Relaxed structures: La2PtSn2

Films of La2PtSn2 with (010) faces were cut to different thicknesses. Each has the bulk's composition, and bare surfaces. Indices refer to the conventional cell of the ordered crystal (C2/m). The in-plane lattice was held at the bulk's, and all atoms relaxed.

La2PtSn2 (C2/m), relaxed in PBEsol:
{"group": "C2/m", "cell": {"a": 11.292, "b": 4.642, "c": 11.396, "beta": 117.59}, "sites": [["La", "4i", 0.0026, 0, 0.3304], ["La", "4i", 0.189, 0, 0.1253], ["Pt", "4i", 0.2232, 0.5, 0.3311], ["Sn", "4i", 0.0255, 0.5, 0.8846], ["Sn", "4i", 0.1549, 0.5, 0.5483]]}

The (010) surface of La2PtSn2 (C2/m), 4.6 Å film, relaxed in r2SCAN:
20
Lattice="11.5686 -0.0373 0 -5.3408 10.1186 0 0 0 15.321" pbc="T T F"
Sn 5.056 1.284 5.919
Sn 1.172 8.797 5.919
La 8.21 2.275 6.336
La -1.982 7.807 6.336
La 4.845 4.664 6.351
La 1.383 5.417 6.351
Pt 2.703 2.741 7.054
Pt 3.525 7.34 7.054
Sn 10.195 -0.011 7.403
Sn -3.967 10.093 7.403
Sn -1.297 5.033 7.918
Sn 7.524 5.048 7.918
Pt 6.196 2.281 8.267
Pt 0.032 7.801 8.267
La 4.053 0.358 8.97
La 0.688 2.747 8.985
La 5.539 7.334 8.985
La 2.175 9.723 8.97
Sn 3.842 3.738 9.402
Sn 2.386 6.343 9.402

The (010) surface of La2PtSn2 (C2/m), 4.6 Å film, relaxed in PBEsol:
20
Lattice="11.3961 -0.0001 0 -5.229 10.0084 0 0 0 15.321" pbc="T T F"
Sn 4.938 1.282 5.954
Sn 1.229 8.726 5.954
La 8.064 2.248 6.327
La 4.805 4.671 6.331
La 1.362 5.337 6.331
La -1.897 7.761 6.327
Pt 2.672 2.754 7.036
Pt 3.495 7.254 7.036
Sn 1.382 0.086 7.277
Sn 4.785 9.922 7.277
Sn 7.399 4.918 8.044
Sn -1.232 5.09 8.044
Pt 6.11 2.25 8.285
Pt 0.058 7.758 8.285
La 3.977 0.333 8.99
La 0.718 2.756 8.994
La 5.45 7.252 8.994
La 2.19 9.675 8.99
Sn 3.844 3.722 9.367
Sn 2.323 6.286 9.367

The (010) surface of La2PtSn2 (C2/m), 7.0 Å film, relaxed in r2SCAN:
30
Lattice="11.5686 -0.0373 0 -5.3408 10.1186 0 0 0 17.6421" pbc="T T F"
Sn 10.125 0.087 6.337
Sn 5.337 1.651 6.276
Sn 0.891 8.43 6.276
Sn -3.897 9.994 6.337
La 1.165 4.891 6.521
La 5.063 5.191 6.521
La 8.345 2.896 6.725
La -2.118 7.185 6.725
Pt 2.59 2.275 6.772
Pt 3.638 7.806 6.772
La 3.909 0.144 8.821
La 0.333 1.877 8.821
Pt 6.263 2.657 8.821
Sn 3.518 3.619 8.821
Sn -1.127 4.757 8.821
Sn 7.355 5.324 8.821
Sn 2.71 6.462 8.821
Pt -0.035 7.424 8.821
La 5.895 8.205 8.821
La 2.319 9.937 8.821
Pt 2.59 2.275 10.87
La 8.345 2.896 10.917
La -2.118 7.185 10.917
Pt 3.638 7.806 10.87
La 1.165 4.891 11.121
La 5.063 5.191 11.121
Sn 10.125 0.087 11.305
Sn -3.897 9.994 11.305
Sn 5.337 1.651 11.367
Sn 0.891 8.43 11.367

The (010) surface of La2PtSn2 (C2/m), 7.0 Å film, relaxed in PBEsol:
30
Lattice="11.3961 -0.0001 0 -5.229 10.0084 0 0 0 17.6421" pbc="T T F"
Sn 5.275 1.658 6.315
Sn 0.892 8.35 6.315
Sn 9.949 0.144 6.359
Sn -3.782 9.864 6.359
La 1.172 4.83 6.54
La 4.995 5.178 6.54
Pt 2.562 2.247 6.764
La 8.241 2.937 6.756
La -2.074 7.071 6.756
Pt 3.606 7.761 6.764
La 3.842 0.108 8.821
La 0.327 1.831 8.821
Pt 6.168 2.702 8.821
Sn 3.464 3.583 8.821
Sn -1.095 4.687 8.821
Sn 7.262 5.321 8.821
Sn 2.704 6.425 8.821
Pt -0.001 7.306 8.821
La 5.84 8.177 8.821
La 2.325 9.901 8.821
Pt 2.562 2.247 10.878
La 8.241 2.937 10.886
La -2.074 7.071 10.886
Pt 3.606 7.761 10.878
La 1.172 4.83 11.102
La 4.995 5.178 11.102
Sn 9.949 0.144 11.283
Sn 5.275 1.658 11.327
Sn 0.892 8.35 11.327
Sn -3.782 9.864 11.283

The (010) surface of La2PtSn2 (C2/m), 9.3 Å film, relaxed in r2SCAN:
40
Lattice="11.5686 -0.0373 0 -5.3408 10.1186 0 0 0 19.9631" pbc="T T F"
Sn 5.362 1.616 6.217
Sn 0.865 8.465 6.217
Sn 10.154 0.101 6.379
Sn -3.926 9.98 6.379
La 8.365 2.972 6.617
La 1.257 5.028 6.596
La 4.971 5.053 6.596
La -2.138 7.109 6.617
Pt 2.605 2.269 6.802
Pt 3.623 7.813 6.802
La 3.816 0.036 8.689
Pt 6.252 2.708 8.662
Sn -1.121 4.787 8.748
Sn 7.349 5.294 8.748
Pt -0.025 7.373 8.662
La 2.412 10.045 8.689
La 0.382 1.888 8.889
La 5.845 8.193 8.889
Sn 3.4 3.526 8.962
Sn 2.828 6.555 8.962
Sn 5.498 1.496 11.001
Sn 0.729 8.585 11.001
La 8.516 3.134 11.074
La -2.288 6.948 11.074
Sn 10.02 0.235 11.215
Sn -3.792 9.847 11.215
Pt 2.646 2.314 11.301
La 5.083 4.986 11.274
La 1.145 5.095 11.274
Pt 3.582 7.767 11.301
Pt 6.293 2.753 13.161
Pt -0.065 7.328 13.161
La 0.533 2.05 13.346
La 5.695 8.032 13.346
La 7.641 -0.006 13.367
La -1.413 10.087 13.367
Sn -1.255 4.921 13.584
Sn 7.483 5.16 13.584
Sn 3.536 3.406 13.746
Sn 2.692 6.676 13.746

The (010) surface of La2PtSn2 (C2/m), 9.3 Å film, relaxed in PBEsol:
40
Lattice="11.3961 -0.0001 0 -5.229 10.0084 0 0 0 19.9631" pbc="T T F"
Sn 5.3 1.627 6.27
Sn 0.867 8.382 6.27
Sn 9.992 0.167 6.411
Sn -3.825 9.842 6.411
La 1.25 4.954 6.635
La 4.917 5.055 6.635
La 8.256 3.018 6.672
La -2.089 6.99 6.672
Pt 2.578 2.23 6.809
Pt 3.589 7.778 6.809
La 3.761 0.013 8.698
Pt 6.15 2.751 8.689
Pt 0.017 7.257 8.689
La 2.406 9.995 8.698
Sn -1.096 4.715 8.795
Sn 7.263 5.293 8.795
La 0.385 1.864 8.892
La 5.782 8.145 8.892
Sn 3.365 3.497 8.968
Sn 2.803 6.511 8.968
Sn 5.417 1.507 10.995
Sn 0.75 8.501 10.995
La 8.396 3.141 11.071
La -2.229 6.868 11.071
Sn 9.878 0.289 11.168
Sn -3.71 9.719 11.168
Pt 2.632 2.253 11.274
La 1.146 5.017 11.265
La 5.021 4.991 11.265
Pt 3.535 7.756 11.274
Pt 6.204 2.774 13.154
Pt -0.036 7.234 13.154
La 7.532 0.05 13.329
La 0.526 1.986 13.291
La 5.641 8.022 13.291
La -1.364 9.958 13.329
Sn -1.211 4.837 13.553
Sn 7.378 5.171 13.553
Sn 3.482 3.377 13.693
Sn 2.685 6.631 13.693
